Relaxed structures: Li2In2SiS6

One point defect at a time was put into Li2In2SiS6: In-on-Li antisite (site 2 of 2); S vacancy (site 6 of 6). The perfect cell has 44 atoms. Its lattice was held, and the atoms relaxed.

A neutral In-on-Li antisite (site 2 of 2) in Li2In2SiS6 (Cc), 44-atom cell, relaxed in HSE06:
44
Lattice="0 -7.0957 0 -1.926 3.5478 -11.4243 12.184 0 0.0163" pbc="T T T"
In 2.293 -2.988 -11.34
In 8.316 0.472 -11.346
S 0.273 -1.712 -10.707
S 6.311 1.75 -10.637
S 2.367 1.944 -10.159
S 8.467 -1.65 -10.076
Li -0.086 1.509 -9.616
Li 6.053 -2.116 -9.515
Si 0.334 -1.88 -8.607
Si 6.449 1.573 -8.531
S -0.79 -3.578 -8.052
In 3.079 -4.264 -7.996
S 2.336 -1.867 -7.919
In 9.24 -0.76 -7.913
S 5.481 -0.19 -7.905
S 8.468 1.653 -7.926
S -0.56 -0.139 -7.798
S 5.507 -3.802 -7.698
S 1.995 1.631 -6.174
S 8.489 -1.861 -5.833
Li 8.4 -4.338 -5.733
In 0.072 -4.021 -5.745
Li 2.03 -0.778 -5.725
In 6.411 -0.553 -5.601
S 10.421 -5.457 -4.934
S 4.267 -1.591 -4.901
S 0.313 -1.969 -4.375
S 6.918 -5.622 -4.307
In 4.171 -4.681 -4.322
Li 10.078 -1.455 -3.876
Si 10.543 -5.215 -2.835
Si 4.394 -1.477 -2.779
S 9.476 -3.481 -2.273
S 3.459 0.312 -2.251
S 0.37 -5.243 -2.216
In 1.025 -2.831 -2.161
S 6.417 -1.715 -2.201
In 7.308 0.622 -2.036
S 9.735 0.129 -1.935
S 3.462 -3.129 -1.836
S 0.177 -1.806 -0.086
Li 12.175 -6.379 0
S 6.397 -5.353 -0.039
Li 6.079 -2.841 -0.01

A neutral In-on-Li antisite (site 2 of 2) in Li2In2SiS6 (Cc), 44-atom cell, relaxed in PBEsol:
44
Lattice="0 -7.0013 0 -1.8696 3.5006 -11.2823 12.0497 0 -0.0215" pbc="T T T"
In 2.265 -2.937 -11.208
In 8.233 0.493 -11.23
S 0.264 -1.609 -10.607
S 6.237 1.813 -10.554
S 8.394 -1.657 -10.005
S 2.367 1.887 -10.049
Li -0.041 1.454 -9.477
Li 6.026 -2.144 -9.411
Si 0.368 -1.831 -8.504
Si 6.416 1.571 -8.449
S -0.786 -3.531 -7.985
In 3.101 -4.211 -7.897
S 2.396 -1.808 -7.879
S 5.421 -0.199 -7.864
S 8.459 1.647 -7.909
In 9.187 -0.78 -7.844
S -0.492 -0.111 -7.604
S 5.515 -3.73 -7.521
S 2.003 1.604 -6.072
S 8.42 -1.848 -5.758
Li 8.296 -4.278 -5.727
In 0.054 -3.976 -5.667
Li 2.002 -0.782 -5.687
In 6.334 -0.549 -5.552
S 10.275 -5.451 -4.935
S 4.2 -1.636 -4.899
S 6.828 -5.504 -4.273
In 4.114 -4.629 -4.253
S 0.309 -1.908 -4.325
Li 9.975 -1.39 -3.849
Si 10.437 -5.155 -2.838
Si 4.365 -1.485 -2.774
S 9.35 -3.417 -2.302
S 6.41 -1.719 -2.25
S 3.382 0.295 -2.266
S 0.425 -5.202 -2.248
In 1.041 -2.788 -2.126
In 7.248 -6.374 -2.013
S 9.667 0.112 -1.86
S 3.474 -3.136 -1.77
Li 12.031 -6.287 -0.067
Li 5.998 -2.798 -0.057
S 0.192 -1.769 -0.054
S 6.32 -5.265 -0.025

A neutral In-on-Li antisite (site 2 of 2) in Li2In2SiS6 (Cc), 44-atom cell, relaxed in r2SCAN:
44
Lattice="0 -7.0726 0 -1.9192 3.5363 -11.4157 12.1814 0 0.0094" pbc="T T T"
In 2.287 -2.976 -11.329
In 8.314 0.482 -11.342
S 0.269 -1.68 -10.704
S 6.309 1.778 -10.637
S 8.465 -1.658 -10.082
S 2.376 1.925 -10.145
Li -0.075 1.501 -9.602
Li 6.054 -2.11 -9.508
Si 0.34 -1.858 -8.601
Si 6.457 1.589 -8.529
S -0.794 -3.556 -8.055
In 3.1 -4.248 -7.982
S 2.352 -1.845 -7.932
In 9.249 -0.769 -7.914
S 5.469 -0.17 -7.911
S 8.483 1.656 -7.944
S -0.55 -0.125 -7.769
S 5.528 -3.767 -7.667
S 1.998 1.625 -6.163
S 8.487 -1.857 -5.826
Li 8.39 -4.324 -5.744
In 0.064 -4.007 -5.74
Li 2.037 -0.778 -5.725
In 6.399 -0.55 -5.602
S 10.41 -5.458 -4.943
S 4.259 -1.615 -4.909
S 0.315 -1.945 -4.371
S 6.906 -5.586 -4.302
In 4.156 -4.69 -4.305
Li 10.073 -1.445 -3.879
Si 10.545 -5.211 -2.843
Si 4.401 -1.494 -2.785
S 9.47 -3.477 -2.282
S 3.445 0.289 -2.255
S 0.384 -5.242 -2.242
In 1.037 -2.823 -2.16
S 6.432 -1.723 -2.225
In 7.314 0.623 -2.032
S 9.743 0.115 -1.922
S 3.478 -3.15 -1.832
S 0.189 -1.8 -0.077
Li 12.175 -6.359 -0.017
S 6.393 -5.331 -0.033
Li 6.079 -2.83 -0.019

A neutral S vacancy (site 6 of 6) in Li2In2SiS6 (Cc), 44-atom cell, relaxed in HSE06 (doubtful: the result may have an error that comes from the set-up or the analysis):
43
Lattice="0 -7.0957 0 -1.926 3.5478 -11.4243 12.184 0 0.0163" pbc="T T T"
Li -1.751 -2.809 -11.304
In 8.411 0.5 -11.294
S 6.387 1.8 -10.701
S 0.492 -1.744 -10.569
S 2.471 1.963 -10.094
S 8.641 -1.589 -9.98
Li 6.145 -2.12 -9.616
Li 0.125 1.254 -9.579
Si 6.38 1.625 -8.591
Si 0.654 -2.215 -8.497
S 5.39 -0.159 -8.055
S -0.699 -3.782 -8.007
In 2.89 -3.798 -7.977
S 8.396 1.672 -7.868
S 5.448 -3.706 -7.813
In 9.424 -0.688 -7.803
S -0.206 -0.414 -7.619
S 2.313 -5.109 -5.886
S 8.416 -1.728 -5.793
Li 8.185 -4.259 -5.696
In 6.26 -0.483 -5.741
In 0.111 -4.047 -5.646
Li 1.848 -0.426 -5.528
S 4.164 -1.681 -5.096
S 10.35 -5.372 -4.913
S 6.405 -5.479 -4.411
S 0.246 -1.939 -4.323
Li 3.962 -4.965 -3.983
Li 10.001 -1.512 -3.814
Si 4.342 -1.609 -2.985
Si 10.489 -5.214 -2.801
S 3.342 0.142 -2.364
S 6.356 -1.708 -2.338
In 7.156 0.686 -2.251
S 0.312 -5.286 -2.16
S 9.48 -3.464 -2.197
In 1.039 -2.872 -2.174
S 3.475 -3.351 -2.136
S 9.567 0.146 -2.007
S 6.364 -5.37 -0.163
In 4.248 -6.668 -0.07
Li 6.137 -2.824 -0.068
S 0.308 -1.831 -0.057

A neutral S vacancy (site 6 of 6) in Li2In2SiS6 (Cc), 44-atom cell, relaxed in PBEsol (doubtful: the result may have an error that comes from the set-up or the analysis):
43
Lattice="0 -7.0013 0 -1.8696 3.5006 -11.2823 12.0497 0 -0.0215" pbc="T T T"
Li -1.685 -2.756 -11.166
In 8.324 0.516 -11.18
S 6.305 1.848 -10.623
S 0.516 -1.629 -10.451
S 2.472 1.935 -9.976
S 8.569 -1.599 -9.908
Li 6.121 -2.158 -9.543
Li 0.144 1.223 -9.459
Si 6.329 1.606 -8.512
Si 0.672 -2.157 -8.385
S 5.331 -0.191 -8.016
S -0.716 -3.717 -7.937
In 2.897 -3.709 -7.871
S 8.371 1.666 -7.844
S 5.443 -3.641 -7.651
In 9.351 -0.698 -7.73
S -0.163 -0.363 -7.466
S 2.314 -5.06 -5.813
Li 8.111 -4.213 -5.669
S 8.345 -1.732 -5.721
In 6.183 -0.504 -5.693
In 0.104 -4.017 -5.578
Li 1.853 -0.451 -5.502
S 4.094 -1.739 -5.081
S 10.225 -5.386 -4.908
S 6.337 -5.382 -4.398
S 0.249 -1.894 -4.279
Li 3.932 -4.855 -3.944
Li 9.908 -1.456 -3.791
Si 4.309 -1.606 -2.966
Si 10.395 -5.168 -2.795
S 6.347 -1.71 -2.382
S 3.286 0.154 -2.384
S 0.371 -5.242 -2.16
S 9.354 -3.415 -2.229
In 7.106 0.691 -2.246
In 1.048 -2.822 -2.135
S 3.48 -3.327 -2.029
S 9.501 0.114 -1.925
S 6.31 -5.274 -0.161
In 4.185 -6.556 -0.09
Li 6.035 -2.776 -0.114
S 0.308 -1.78 -0.025

A neutral S vacancy (site 6 of 6) in Li2In2SiS6 (Cc), 44-atom cell, relaxed in r2SCAN (doubtful: the result may have an error that comes from the set-up or the analysis):
43
Lattice="0 -7.0726 0 -1.9192 3.5363 -11.4157 12.1814 0 0.0094" pbc="T T T"
Li -1.738 -2.798 -11.3
In 8.402 0.504 -11.291
S 6.377 1.819 -10.702
S 0.503 -1.704 -10.563
S 2.484 1.956 -10.078
S 8.646 -1.598 -9.983
Li 6.154 -2.134 -9.625
Li 0.131 1.244 -9.583
Si 6.379 1.629 -8.59
Si 0.651 -2.179 -8.488
S 5.382 -0.157 -8.063
S -0.702 -3.751 -8.006
In 2.9 -3.748 -7.965
S 8.407 1.677 -7.889
S 5.465 -3.684 -7.783
In 9.428 -0.687 -7.8
S -0.198 -0.382 -7.596
S 2.324 -5.093 -5.882
S 8.418 -1.729 -5.786
Li 8.186 -4.246 -5.705
In 6.249 -0.49 -5.741
In 0.111 -4.043 -5.639
Li 1.852 -0.432 -5.545
S 4.154 -1.705 -5.098
S 10.345 -5.383 -4.92
S 6.403 -5.449 -4.415
S 0.246 -1.923 -4.317
Li 3.96 -4.948 -3.98
Li 9.997 -1.512 -3.814
Si 4.344 -1.62 -2.984
Si 10.491 -5.216 -2.806
S 6.367 -1.714 -2.36
S 3.332 0.13 -2.369
In 7.167 0.688 -2.254
S 0.324 -5.281 -2.174
S 9.465 -3.47 -2.207
In 1.048 -2.86 -2.168
S 3.486 -3.356 -2.108
S 9.578 0.127 -1.988
S 6.369 -5.346 -0.161
In 4.245 -6.644 -0.074
Li 6.128 -2.813 -0.077
S 0.307 -1.819 -0.048
